Relaxed structures: CsCaBiBr6

In CsCaBiBr6, every Ca atom was replaced by Mg, Zn, Sr or Cd. Each began in the structure of CsCaBiBr6, and the atoms and the lattice relaxed within its symmetry.

CsMgBiBr6 (P-31c), relaxed in PBEsol (VASP):
{"group": "P-31c", "cell": {"a": 7.138, "c": 16.081}, "sites": [["Bi", "2d", "1/3", "2/3", 0.75], ["Br", "12i", 0.0201, 0.3792, 0.3489], ["Cs", "2b", 0, 0, 0], ["Mg", "2c", "1/3", "2/3", 0.25]]}

CsMgBiBr6 (P-31c), relaxed in r2SCAN (VASP):
{"group": "P-31c", "cell": {"a": 7.181, "c": 16.378}, "sites": [["Bi", "2d", "1/3", "2/3", 0.75], ["Br", "12i", 0.02, 0.3775, 0.347], ["Cs", "2b", 0, 0, 0], ["Mg", "2c", "1/3", "2/3", 0.25]]}

CsZnBiBr6 (P-31c), relaxed in PBEsol (VASP):
{"group": "P-31c", "cell": {"a": 7.074, "c": 16.064}, "sites": [["Bi", "2d", "1/3", "2/3", 0.75], ["Br", "12i", 0.0269, 0.3815, 0.347], ["Cs", "2b", 0, 0, 0], ["Zn", "2c", "1/3", "2/3", 0.25]]}

CsZnBiBr6 (P-31c), relaxed in r2SCAN (VASP):
{"group": "P-31c", "cell": {"a": 7.122, "c": 16.367}, "sites": [["Bi", "2d", "1/3", "2/3", 0.75], ["Br", "12i", 0.0255, 0.3794, 0.3457], ["Cs", "2b", 0, 0, 0], ["Zn", "2c", "1/3", "2/3", 0.25]]}

CsSrBiBr6 (P-31c), relaxed in PBEsol (VASP):
{"group": "P-31c", "cell": {"a": 7.661, "c": 15.453}, "sites": [["Bi", "2d", "1/3", "2/3", 0.75], ["Br", "12i", 0.0162, 0.3815, 0.8588], ["Cs", "2b", 0, 0, 0], ["Sr", "2c", "1/3", "2/3", 0.25]]}

CsSrBiBr6 (P-31c), relaxed in r2SCAN (VASP):
{"group": "P-31c", "cell": {"a": 7.736, "c": 15.658}, "sites": [["Bi", "2d", "1/3", "2/3", 0.75], ["Br", "12i", 0.0173, 0.3814, 0.8577], ["Cs", "2b", 0, 0, 0], ["Sr", "2c", "1/3", "2/3", 0.25]]}

CsCdBiBr6 (P-31c), relaxed in PBEsol (VASP):
{"group": "P-31c", "cell": {"a": 7.265, "c": 15.967}, "sites": [["Bi", "2d", "1/3", "2/3", 0.75], ["Br", "12i", 0.0099, 0.3774, 0.3524], ["Cd", "2c", "1/3", "2/3", 0.25], ["Cs", "2b", 0, 0, 0]]}

CsCdBiBr6 (P-31c), relaxed in r2SCAN (VASP):
{"group": "P-31c", "cell": {"a": 7.315, "c": 16.286}, "sites": [["Bi", "2d", "1/3", "2/3", 0.75], ["Br", "12i", 0.0087, 0.3744, 0.3506], ["Cd", "2c", "1/3", "2/3", 0.25], ["Cs", "2b", 0, 0, 0]]}

CsSrBiBr6 (P-31c), held on the lattice of CsCaBiBr6, relaxed in HSE06 (VASP):
{"group": "P-31c", "cell": {"a": 7.532, "c": 16.123}, "sites": [["Bi", "2d", "1/3", "2/3", 0.75], ["Br", "12i", 0.017, 0.3748, 0.8559], ["Cs", "2b", 0, 0, 0], ["Sr", "2c", "1/3", "2/3", 0.25]]}

CsSrBiBr6 (P-31c), held on the lattice of CsCaBiBr6, relaxed in PBEsol (VASP):
{"group": "P-31c", "cell": {"a": 7.424, "c": 15.767}, "sites": [["Bi", "2d", "1/3", "2/3", 0.75], ["Br", "12i", 0.0149, 0.374, 0.8589], ["Cs", "2b", 0, 0, 0], ["Sr", "2c", "1/3", "2/3", 0.25]]}

CsSrBiBr6 (P-31c), held on the lattice of CsCaBiBr6, relaxed in r2SCAN (VASP):
{"group": "P-31c", "cell": {"a": 7.488, "c": 16.051}, "sites": [["Bi", "2d", "1/3", "2/3", 0.75], ["Br", "12i", 0.0159, 0.3723, 0.857], ["Cs", "2b", 0, 0, 0], ["Sr", "2c", "1/3", "2/3", 0.25]]}
